Relaxed structures: AuO2

In AuO2, every O atom was replaced by N or S. Each began in the structure of AuO2, and the atoms and the lattice relaxed within its symmetry.

AuO2 (Fmmm), unstable to distortion according to a learned potential, relaxed in LDA (SIESTA) (doubtful: it relaxed to a cell whose proportions differ from the given one's by over 8%):
{"group": "Fmmm", "cell": {"a": 3.058, "b": 6.097, "c": 8.863}, "sites": [["Au", "4b", 0, 0, 0.5], ["O", "8i", 0, 0, 0.1395]]}

AuN2 (Fmmm), unstable to distortion according to a learned potential, relaxed in r2SCAN+rVV10 (VASP):
{"group": "Fmmm", "cell": {"a": 3.022, "b": 6.609, "c": 8.992}, "sites": [["Au", "4b", 0, 0, 0.5], ["N", "8i", 0, 0, 0.141]]}

AuN2 (Fmmm), unstable to distortion according to a learned potential, relaxed in rev-vdW-DF2 (VASP):
{"group": "Fmmm", "cell": {"a": 3.037, "b": 6.732, "c": 9.024}, "sites": [["Au", "4b", 0, 0, 0.5], ["N", "8i", 0, 0, 0.1414]]}

AuN2 (Fmmm), unstable to distortion according to a learned potential, relaxed in LDA (SIESTA):
{"group": "Fmmm", "cell": {"a": 3.006, "b": 6.091, "c": 8.792}, "sites": [["Au", "4b", 0, 0, 0.5], ["N", "8i", 0, 0, 0.148]]}

AuS2 (Fmmm), unstable to distortion according to a learned potential, relaxed in r2SCAN+rVV10 (VASP) (doubtful: two programs disagree under rev-vdW-DF2):
{"group": "Fmmm", "cell": {"a": 3.549, "b": 6.855, "c": 10.909}, "sites": [["Au", "4b", 0, 0, 0.5], ["S", "8i", 0, 0, 0.1387]]}

AuS2 (Fmmm), unstable to distortion according to a learned potential, relaxed in rev-vdW-DF2 (VASP) (doubtful: two programs disagree under rev-vdW-DF2):
{"group": "Fmmm", "cell": {"a": 3.566, "b": 6.796, "c": 10.837}, "sites": [["Au", "4b", 0, 0, 0.5], ["S", "8i", 0, 0, 0.1414]]}

AuS2 (Fmmm), unstable to distortion according to a learned potential, relaxed in LDA (SIESTA) (doubtful: it relaxed to a cell whose proportions differ from the given one's by over 8%):
{"group": "Fmmm", "cell": {"a": 3.515, "b": 6.091, "c": 10.49}, "sites": [["Au", "4b", 0, 0, 0.5], ["S", "8i", 0, 0, 0.1515]]}

AuN2 (Fmmm), held on the lattice of AuO2, relaxed in r2SCAN+rVV10 (VASP):
{"group": "Fmmm", "cell": {"a": 3.03, "b": 6.517, "c": 9.494}, "sites": [["Au", "4b", 0, 0, 0.5], ["N", "8i", 0, 0, 0.134]]}

AuN2 (Fmmm), held on the lattice of AuO2, relaxed in rev-vdW-DF2 (VASP):
{"group": "Fmmm", "cell": {"a": 3.047, "b": 6.739, "c": 9.675}, "sites": [["Au", "4b", 0, 0, 0.5], ["N", "8i", 0, 0, 0.132]]}

AuN2 (Fmmm), held on the lattice of AuO2, relaxed in LDA (SIESTA) (doubtful: it relaxed to a cell whose proportions differ from the given one's by over 8%):
{"group": "Fmmm", "cell": {"a": 3.058, "b": 6.095, "c": 8.863}, "sites": [["Au", "4b", 0, 0, 0.5], ["N", "8i", 0, 0, 0.1439]]}
